Relaxed structures: CuAuSn

In CuAuSn, every Cu atom was replaced by Pd or Ag. Each began in the structure of CuAuSn, and the atoms and the lattice relaxed within its symmetry.

CuAuSn (I4/mmm), relaxed in PBEsol (VASP):
{"group": "I4/mmm", "cell": {"a": 4.079, "c": 12.794}, "sites": [["Au", "4e", 0, 0, 0.1303], ["Cu", "4c", 0, 0.5, 0], ["Sn", "4e", 0, 0, 0.344]]}

PdAuSn (I4/mmm), relaxed in PBE (Quantum ESPRESSO):
{"group": "I4/mmm", "cell": {"a": 4.175, "c": 13.435}, "sites": [["Au", "4e", 0, 0, 0.1481], ["Pd", "4c", 0, 0.5, 0], ["Sn", "4e", 0, 0, 0.3526]]}

AgAuSn (I4/mmm), relaxed in PBE (Quantum ESPRESSO):
{"group": "I4/mmm", "cell": {"a": 4.174, "c": 14.35}, "sites": [["Ag", "4c", 0, 0.5, 0], ["Au", "4e", 0, 0, 0.1409], ["Sn", "4e", 0, 0, 0.3342]]}

PdAuSn (I4/mmm), held on the lattice of CuAuSn, relaxed in PBEsol (VASP):
{"group": "I4/mmm", "cell": {"a": 4.079, "c": 12.794}, "sites": [["Au", "4e", 0, 0, 0.1472], ["Pd", "4c", 0, 0.5, 0], ["Sn", "4e", 0, 0, 0.3522]]}

PdAuSn (I4/mmm), held on the lattice of CuAuSn, relaxed in PBE (Quantum ESPRESSO):
{"group": "I4/mmm", "cell": {"a": 4.164, "c": 12.967}, "sites": [["Au", "4e", 0, 0, 0.1478], ["Pd", "4c", 0, 0.5, 0], ["Sn", "4e", 0, 0, 0.3532]]}
